Crystal record: Mo2Zn2C (P63/mmc)

This crystal was modelled from Mo2Ga2C (P63/mmc) by replacing Ga by Zn.

r2SCAN: meta-GGA DFT (VASP), gave the structure
PBEsol: plane-wave DFT (GPAW), relaxed for itself
PET-OMAD-S: machine-learned potential, relaxed for itself
BEEF-vdW: plane-wave DFT (VASP), relaxed for itself

Computing times, on virtual CPUs of a shared Intel Xeon server
Method | k-points | One run
r2SCAN (VASP) | 13×13×2 | not given
PBEsol (GPAW) | 13×13×2 | 2.8 min on 6 CPUs
BEEF-vdW (VASP) | 13×13×2 | not given
PET-OMAD-S | n/a | under 1 s on 1 CPU
One run is the wall time to compute the 10-atom cell from scratch, at fixed geometry with those k-points, plus any analysis of its bands, orbitals and charges, which differs between methods.

A machine-learned potential finds that this structure, once disturbed, distorts and gains at least 55 meV per atom. The formation energy's elemental references include diamond-cubic C. BEEF-vdW is a GGA with nonlocal correlation for dispersion forces, fitted with surface chemistry in mind. The density of states is a broadened average over interpolated bands, and can be 20% or more from the value at the Fermi level itself.

The crystal is hexagonal (P63/mmc). Its primitive cell in POSCAR format:
Mo2Zn2C
1.0
2.9893 0 0
-1.4947 2.5888 0
0 0 18.7286
C Zn Mo
2 4 4
Direct
0 0 0
0 0 0.5
0.3333 0.6667 0.6792
0.6667 0.3333 0.3208
0.6667 0.3333 0.1792
0.3333 0.6667 0.8208
0.3333 0.6667 0.0635
0.6667 0.3333 0.9365
0.6667 0.3333 0.5635
0.3333 0.6667 0.4365

Property | r2SCAN | PBEsol | PET-OMAD-S | BEEF-vdW
Formation energy (eV/atom) | 0.076 | 0.050 | 0.033 | 0.042
Volume per atom (Å³) | 14.49 | 14.15 | 14.00 | 14.96
Density of states at E_F (states/eV per atom) | 0.73 | 0.77 | n/a | 0.79

It has no band gap in r2SCAN, and the states at the Fermi level are mainly Mo d.

At 0 K, PET-OMAD-S finds it unstable against strain. In r2SCAN it is unstable against its elements.